Sc3ZrO6 (P21/m)

The starting structure is a calculated one from the Alexandria database (agm003577839).

Our DFT code relaxed the cell in r2SCAN, with our DFT code's soft PAW datasets, plane waves to 500 eV, Gaussian smearing of 0.1 eV. A copy was also relaxed with the machine-learned potential MACE-MPA-0.

Computing times, on virtual CPUs of a shared AMD EPYC server
Method | k-points | One run
r2SCAN (our DFT code) | 4×10×4 | 2 min on 1 CPU
TASK (VASP) | 4×10×4 | not given
r2SCAN (our DFT code, second run) | 4×10×4 | 1.7 min on 1 CPU
HSE06 (our DFT code) | 4×10×4 | 66 s on 8 CPUs
MACE-MPA-0 | n/a | under 1 s on 1 CPU
One run is the wall time to compute the 20-atom cell from scratch, at fixed geometry with those k-points, plus any analysis of its bands, orbitals and charges, which differs between methods.

The density of states is a broadened average over interpolated bands, and can be 20% or more from the value at the Fermi level itself.

The crystal is monoclinic (P21/m). Its primitive cell in extended XYZ format, in Å:
20
Lattice="8.5106 0 0.0024 0 3.1145 0 -2.5561 0 8.3519" pbc="T T T"
O -0.733 2.336 3.281
O 6.688 0.779 5.073
O -1.559 2.336 7.8
O 7.514 0.779 0.555
O 1.907 2.336 4.465
O 4.048 0.779 3.889
O 2.606 2.336 7.582
O 3.349 0.779 0.772
O 5.215 2.336 2.064
O 0.74 0.779 6.291
O 4.636 2.336 6.05
O 1.318 0.779 2.304
Sc 0.137 2.336 1.411
Sc 5.817 0.779 6.943
Sc 0.473 2.336 7.656
Sc 5.481 0.779 0.699
Sc 5.739 2.336 4.102
Sc 0.215 0.779 4.253
Zr 3.049 2.336 2.578
Zr 2.905 0.779 5.776

Property | r2SCAN | MACE-MPA-0
Formation energy (eV/atom) | −3.688 | −3.512
Volume per atom (Å³) | 11.07 | 11.26
Bulk modulus (GPa) | 201 | 178
Density of states within 0.4 eV of E_F (states/eV per atom) | 0.09 | n/a
Shear modulus (GPa) | 95 | 81
Debye temperature from elasticity (K) | 663 | 614

It has no band gap in r2SCAN, and the states at the Fermi level are mainly Zr d and Sc d. It has none in HSE06 either.

At 0 K, PBEsol in our DFT code finds no imaginary vibration at the zone centre.